KTlI2 (R3m)

KTlI2 was derived from RbTlI2 (R3m) by replacing Rb by K.

Our DFT code relaxed the cell in r2SCAN, with our DFT code's soft PAW datasets, plane waves to 500 eV, Gaussian smearing of 0.02 eV. That geometry also served for the hybrid HSE06 (VASP). A copy was also relaxed with PBEsol (our DFT code).

Computing times, on virtual CPUs of a shared AMD EPYC server
Method | k-points | One run
r2SCAN (our DFT code) | 7×7×7 | 56 s on 1 CPU
PBEsol (our DFT code) | 7×7×7 | 30 s on 1 CPU
r2SCAN+SOC (our DFT code) | 7×7×7 | 89 s on 2 CPUs
TASK (VASP) | 7×7×7 | not given
HSE06 (VASP) | 4×4×4 | not given
DD-r2SCANH (our DFT code) | 4×4×4 | 51 s on 2 CPUs
HSE06+BSE (VASP) | 7×7×7 | not given
One run is the wall time to compute the 4-atom cell from scratch, at fixed geometry with those k-points, plus any analysis of its bands, orbitals and charges, which differs between methods. One run of DD-r2SCANH (our DFT code) leaves out the run for its permittivity. The time of a method with +BSE in its name includes its semilocal bands and screening, but not the run whose gap it borrows.

Spin-orbit coupling is left out of the properties listed below, though the crystal holds I and Tl. The formation energy's elemental references include the I2 molecule.

Property | r2SCAN | HSE06 | PBEsol
Band gap (eV) | 3.30 | 3.61 | 2.65
Formation energy (eV/atom) | −1.323 | n/a | −1.162
Volume per atom (Å³) | 44.66 | n/a | 42.30
Mean static permittivity | 9.3 | n/a | 9.8
Bulk modulus (GPa) | n/a | n/a | 15
Harmonic-mean electron mass (m_e) | 0.375 | n/a | 0.342

In r2SCAN the gap is nearly direct; the valence edge is mainly I p and Tl s; the conduction edge is mainly Tl p. TASK in the program VASP disagrees on the harmonic-mean electron mass, giving 0.538 m_e. The hybrid DD-r2SCANH in our DFT code disagrees on the band gap, giving 4.64 eV. Excitons were added by the Bethe-Salpeter equation (HSE06+BSE, in VASP), on r2SCAN bands moved rigidly to the gap of HSE06. The equation's k-mesh and limited bands can put its refractive index 5% off, or 10% near the absorption edge. HSE06's gap is often 1 to 3 eV too narrow in a wide-gap crystal, and about 1 eV in a thin film, which puts the excitons too low by as much, and an index up to 15% too high. In HSE06+BSE, the mean refractive index at 589 nm is 2.31.

At 0 K, r2SCAN finds no imaginary vibration at the zone centre.

data_KTlI2
_symmetry_space_group_name_H-M 'R3m'
_symmetry_Int_Tables_number 160
_cell_length_a 4.874
_cell_length_b 4.874
_cell_length_c 26.047
_cell_angle_alpha 90
_cell_angle_beta 90
_cell_angle_gamma 120
loop_
_atom_site_label
_atom_site_fract_x
_atom_site_fract_y
_atom_site_fract_z
K1 0 0 0.0002
I1 0 0 0.583
I2 0 0 0.7519
Tl1 0 0 0.1679

K has 6 I at 3.56 to 3.58 Å; Tl has 6 I at 3.53 to 3.54 Å.